NaAgBaFeV2O8 (P3m1)

This crystal was built from Na2BaFeV2O8 (P-3m1) by replacing 50% of the Na by Ag in an ordered pattern.

Method
The geometry is from r2SCAN (VASP, 520 eV cutoff) under symmetry constraints. Single-point runs followed with the hybrid HSE06 (VASP). Values from PBEsol (VASP) and the machine-learned potential MACE-MPA-0 follow a separate relaxation.

Computing times, on virtual CPUs of a shared Intel Xeon server
Method | k-points | One run
r2SCAN (VASP) | 6×6×4 | not given
r2SCAN (GPAW) | 6×6×4 | 6.1 min on 8 CPUs
PBEsol (VASP) | 6×6×4 | not given
MGGAC (VASP) | 6×6×4 | not given
HSE06 (VASP) | 4×4×2 | not given
MACE-MPA-0 | n/a | under 1 s on 1 CPU
One run is the wall time to compute the 14-atom cell from scratch, at fixed geometry with those k-points, plus any analysis of its bands, orbitals and charges, which differs between methods.

A machine-learned potential finds that this structure, once disturbed, distorts and gains at least 19 meV per atom. The properties listed below are for a state with no moment on Fe.

Properties
Property | Method and value
Band gap (eV) | r2SCAN gives 1.35, HSE06 gives 2.77, PBEsol gives 0.77
Formation energy (eV/atom) | r2SCAN gives −2.264, PBEsol gives −2.091
Volume per atom (Å³) | r2SCAN gives 12.93, PBEsol gives 12.62, MACE-MPA-0 gives 14.59

In r2SCAN the gap is indirect; the valence edge is mainly Fe d; the conduction edge is mainly V d and Fe d. PBEsol+DMFT in the program w2dynamics has no result, as its moments came out too far above those with which the cell was relaxed.

Stability
At 0 K, MACE-MPA-0 finds it unstable, with imaginary vibration at the zone centre (down to 124i cm⁻¹).

Structure
Trigonal, P3m1 (No. 156), with a = 5.495 Å, c = 6.922 Å
O 1b (1/3, 2/3, 0.001), 1c (2/3, 1/3, 0.997), 3d (0.1632, 0.3263, 0.669), 3d (0.3287, 0.1644, 0.335)
Ag 1b (1/3, 2/3, 0.331)
Na 1c (2/3, 1/3, 0.662)
V 1b (1/3, 2/3, 0.754), 1c (2/3, 1/3, 0.243)
Fe 1a (0, 0, 0.501)
Ba 1a (0, 0, 0.002)